Relaxed structures: Fe3O4

In Fe3O4, one Fe atom in 18 (site 1 of 2) was replaced by Be, Sc or Zr. All runs used one cell of 42 atoms, in which the atoms and the lattice relaxed.

Fe3O4 (Amm2), spin-polarized, relaxed in r2SCAN+rVV10:
{"group": "Amm2", "cell": {"a": 9.803, "b": 2.774, "c": 9.811}, "sites": [["Fe", "2a", 0, 0, 0.1228], ["Fe", "2b", 0.5, 0, 0.8772], ["Fe", "4c", 0.175, 0, 0.3712], ["Fe", "4c", 0.325, 0, 0.6288], ["O", "2a", 0, 0, 0.4714], ["O", "2b", 0.5, 0, 0.5286], ["O", "4c", 0.1316, 0, 0.7234], ["O", "4c", 0.25, 0, 0.9999], ["O", "4c", 0.3684, 0, 0.2767]]}

Sc substituting for Fe (site 1 of 2) in Fe3O4 (Amm2), 1 in 18, spin-polarized, relaxed in r2SCAN:
{"group": "Amm2", "cell": {"a": 9.842, "b": 8.4, "c": 9.835}, "sites": [["Fe", "2b", 0.5, 0, 0.2062], ["Fe", "4c", 0.1752, 0, 0.7047], ["Fe", "4c", 0.3239, 0, 0.9639], ["Fe", "4d", 0, 0.1524, 0.9581], ["Fe", "4e", 0.5, 0.1639, 0.7132], ["Fe", "8f", 0.1765, 0.1773, 0.2045], ["Fe", "8f", 0.3254, 0.1572, 0.4612], ["O", "2a", 0, 0, 0.8015], ["O", "2b", 0.5, 0, 0.8662], ["O", "4c", 0.134, 0, 0.061], ["O", "4c", 0.2313, 0, 0.3347], ["O", "4c", 0.3689, 0, 0.6121], ["O", "4d", 0, 0.1796, 0.3011], ["O", "4e", 0.5, 0.1612, 0.3593], ["O", "8f", 0.1331, 0.1688, 0.5552], ["O", "8f", 0.2562, 0.1658, 0.8352], ["O", "8f", 0.3685, 0.1648, 0.1094], ["Sc", "2a", 0, 0, 0.448]]}

Sc substituting for Fe (site 1 of 2) in Fe3O4 (Amm2), 1 in 18, spin-polarized, relaxed in r2SCAN+rVV10:
{"group": "Amm2", "cell": {"a": 9.805, "b": 8.378, "c": 9.815}, "sites": [["Fe", "2b", 0.5, 0, 0.2064], ["Fe", "4c", 0.1751, 0, 0.7044], ["Fe", "4c", 0.3238, 0, 0.9641], ["Fe", "4d", 0, 0.1526, 0.9576], ["Fe", "4e", 0.5, 0.1641, 0.7135], ["Fe", "8f", 0.1765, 0.1773, 0.2043], ["Fe", "8f", 0.3255, 0.1574, 0.4615], ["O", "2a", 0, 0, 0.8012], ["O", "2b", 0.5, 0, 0.8666], ["O", "4c", 0.1341, 0, 0.0609], ["O", "4c", 0.2311, 0, 0.3348], ["O", "4c", 0.3689, 0, 0.6125], ["O", "4d", 0, 0.18, 0.3006], ["O", "4e", 0.5, 0.1611, 0.3598], ["O", "8f", 0.133, 0.1689, 0.5547], ["O", "8f", 0.2564, 0.1657, 0.8352], ["O", "8f", 0.3686, 0.1649, 0.1098], ["Sc", "2a", 0, 0, 0.4475]]}

Zr substituting for Fe (site 1 of 2) in Fe3O4 (Amm2), 1 in 18, spin-polarized, relaxed in r2SCAN:
{"group": "Amm2", "cell": {"a": 9.846, "b": 8.409, "c": 9.885}, "sites": [["Fe", "2b", 0.5, 0, 0.2068], ["Fe", "4c", 0.1787, 0, 0.7055], ["Fe", "4c", 0.326, 0, 0.963], ["Fe", "4d", 0, 0.1482, 0.9565], ["Fe", "4e", 0.5, 0.1666, 0.7122], ["Fe", "8f", 0.1789, 0.1754, 0.2033], ["Fe", "8f", 0.3269, 0.1618, 0.4616], ["O", "2a", 0, 0, 0.7988], ["O", "2b", 0.5, 0, 0.8638], ["O", "4c", 0.1338, 0, 0.0602], ["O", "4c", 0.2242, 0, 0.3413], ["O", "4c", 0.3676, 0, 0.6112], ["O", "4d", 0, 0.1786, 0.2996], ["O", "4e", 0.5, 0.1612, 0.3606], ["O", "8f", 0.1312, 0.1677, 0.5547], ["O", "8f", 0.2543, 0.1667, 0.835], ["O", "8f", 0.3674, 0.1661, 0.111], ["Zr", "2a", 0, 0, 0.4479]]}

Zr substituting for Fe (site 1 of 2) in Fe3O4 (Amm2), 1 in 18, spin-polarized, relaxed in PBEsol (doubtful: it relaxed to a cell whose proportions differ from the given one's by over 8%):
{"group": "Amm2", "cell": {"a": 9.785, "b": 8.281, "c": 9.823}, "sites": [["Fe", "2b", 0.5, 0, 0.2056], ["Fe", "4c", 0.1761, 0, 0.7065], ["Fe", "4c", 0.3296, 0, 0.964], ["Fe", "4d", 0, 0.1483, 0.9584], ["Fe", "4e", 0.5, 0.1658, 0.7097], ["Fe", "8f", 0.1771, 0.1757, 0.2041], ["Fe", "8f", 0.3284, 0.1637, 0.4603], ["O", "2a", 0, 0, 0.801], ["O", "2b", 0.5, 0, 0.8594], ["O", "4c", 0.1351, 0, 0.0603], ["O", "4c", 0.2205, 0, 0.3437], ["O", "4c", 0.3668, 0, 0.6087], ["O", "4d", 0, 0.1832, 0.3018], ["O", "4e", 0.5, 0.1615, 0.358], ["O", "8f", 0.132, 0.1688, 0.5553], ["O", "8f", 0.2557, 0.1663, 0.8347], ["O", "8f", 0.3674, 0.1666, 0.1112], ["Zr", "2a", 0, 0, 0.4491]]}

Zr substituting for Fe (site 1 of 2) in Fe3O4 (Amm2), 1 in 18, spin-polarized, relaxed in r2SCAN+rVV10:
{"group": "Amm2", "cell": {"a": 9.811, "b": 8.387, "c": 9.864}, "sites": [["Fe", "2b", 0.5, 0, 0.2071], ["Fe", "4c", 0.1784, 0, 0.7056], ["Fe", "4c", 0.3259, 0, 0.9633], ["Fe", "4d", 0, 0.1485, 0.9564], ["Fe", "4e", 0.5, 0.1672, 0.7129], ["Fe", "8f", 0.179, 0.1756, 0.203], ["Fe", "8f", 0.327, 0.1603, 0.4618], ["O", "2a", 0, 0, 0.7986], ["O", "2b", 0.5, 0, 0.8643], ["O", "4c", 0.1336, 0, 0.0599], ["O", "4c", 0.2236, 0, 0.341], ["O", "4c", 0.3677, 0, 0.612], ["O", "4d", 0, 0.1793, 0.299], ["O", "4e", 0.5, 0.1609, 0.3608], ["O", "8f", 0.1312, 0.1677, 0.5543], ["O", "8f", 0.2548, 0.1666, 0.8354], ["O", "8f", 0.3674, 0.1661, 0.1108], ["Zr", "2a", 0, 0, 0.4473]]}
